Relaxed structures: ScInS2

Hydrostatic pressure was applied to ScInS2. The atoms and the lattice relaxed at each pressure.

ScInS2 (R3m), relaxed in r2SCAN (VASP):
{"group": "R3m", "cell": {"a": 3.736, "c": 22.571}, "sites": [["In", "3a", 0, 0, 0.1696], ["S", "3a", 0, 0, 0.3967], ["S", "3a", 0, 0, 0.6019], ["Sc", "3a", 0, 0, 0.0001]]}

ScInS2 (R3m), relaxed in vdW-DF2 (VASP):
{"group": "R3m", "cell": {"a": 3.86, "c": 23.229}, "sites": [["In", "3a", 0, 0, 0.1696], ["S", "3a", 0, 0, 0.3946], ["S", "3a", 0, 0, 0.6041], ["Sc", "3a", 0, 0, 0]]}

ScInS2 (R3m), at 1 GPa, relaxed in HSE06 (VASP):
{"group": "R3m", "cell": {"a": 3.707, "c": 22.499}, "sites": [["In", "3a", 0, 0, 0.1687], ["S", "3a", 0, 0, 0.3972], ["S", "3a", 0, 0, 0.6024], ["Sc", "3a", 0, 0, 0]]}

ScInS2 (R3m), at 1 GPa, relaxed in PBEsol (GPAW):
{"group": "R3m", "cell": {"a": 3.636, "c": 22.1}, "sites": [["In", "3a", 0, 0, 0.1679], ["S", "3a", 0, 0, 0.3995], ["S", "3a", 0, 0, 0.6009], ["Sc", "3a", 0, 0, 0.0001]]}

ScInS2 (R3m), at 1 GPa, relaxed in r2SCAN (VASP):
{"group": "R3m", "cell": {"a": 3.711, "c": 22.446}, "sites": [["In", "3a", 0, 0, 0.1691], ["S", "3a", 0, 0, 0.3974], ["S", "3a", 0, 0, 0.6017], ["Sc", "3a", 0, 0, 0]]}

ScInS2 (R3m), at 1 GPa, relaxed in vdW-DF2 (VASP):
{"group": "R3m", "cell": {"a": 3.832, "c": 23.063}, "sites": [["In", "3a", 0, 0, 0.169], ["S", "3a", 0, 0, 0.3955], ["S", "3a", 0, 0, 0.6039], ["Sc", "3a", 0, 0, 0]]}

ScInS2 (R3m), at 2 GPa, relaxed in HSE06 (VASP):
{"group": "R3m", "cell": {"a": 3.683, "c": 22.391}, "sites": [["In", "3a", 0, 0, 0.1684], ["S", "3a", 0, 0, 0.3978], ["S", "3a", 0, 0, 0.6021], ["Sc", "3a", 0, 0, 0]]}

ScInS2 (R3m), at 2 GPa, relaxed in PBEsol (GPAW):
{"group": "R3m", "cell": {"a": 3.613, "c": 22.002}, "sites": [["In", "3a", 0, 0, 0.1678], ["S", "3a", 0, 0, 0.4], ["S", "3a", 0, 0, 0.6004], ["Sc", "3a", 0, 0, 0.0001]]}

ScInS2 (R3m), at 2 GPa, relaxed in r2SCAN (VASP):
{"group": "R3m", "cell": {"a": 3.687, "c": 22.333}, "sites": [["In", "3a", 0, 0, 0.8314], ["S", "3a", 0, 0, 0.3986], ["S", "3a", 0, 0, 0.6018], ["Sc", "3a", 0, 0, 0]]}

ScInS2 (R3m), at 2 GPa, relaxed in vdW-DF2 (VASP):
{"group": "R3m", "cell": {"a": 3.806, "c": 22.922}, "sites": [["In", "3a", 0, 0, 0.8314], ["S", "3a", 0, 0, 0.3965], ["S", "3a", 0, 0, 0.6038], ["Sc", "3a", 0, 0, 0]]}

ScInS2 (R3m), at 3 GPa, relaxed in HSE06 (VASP):
{"group": "R3m", "cell": {"a": 3.66, "c": 22.294}, "sites": [["In", "3a", 0, 0, 0.1682], ["S", "3a", 0, 0, 0.3984], ["S", "3a", 0, 0, 0.6017], ["Sc", "3a", 0, 0, 0]]}

ScInS2 (R3m), at 3 GPa, relaxed in PBEsol (GPAW):
{"group": "R3m", "cell": {"a": 3.591, "c": 21.914}, "sites": [["In", "3a", 0, 0, 0.8323], ["S", "3a", 0, 0, 0.4], ["S", "3a", 0, 0, 0.5995], ["Sc", "3a", 0, 0, 0.9999]]}

ScInS2 (R3m), at 3 GPa, relaxed in r2SCAN (VASP):
{"group": "R3m", "cell": {"a": 3.665, "c": 22.232}, "sites": [["In", "3a", 0, 0, 0.1684], ["S", "3a", 0, 0, 0.3988], ["S", "3a", 0, 0, 0.6011], ["Sc", "3a", 0, 0, 0.0001]]}

ScInS2 (R3m), at 3 GPa, relaxed in vdW-DF2 (VASP):
{"group": "R3m", "cell": {"a": 3.781, "c": 22.798}, "sites": [["In", "3a", 0, 0, 0.8316], ["S", "3a", 0, 0, 0.3968], ["S", "3a", 0, 0, 0.6033], ["Sc", "3a", 0, 0, 0]]}
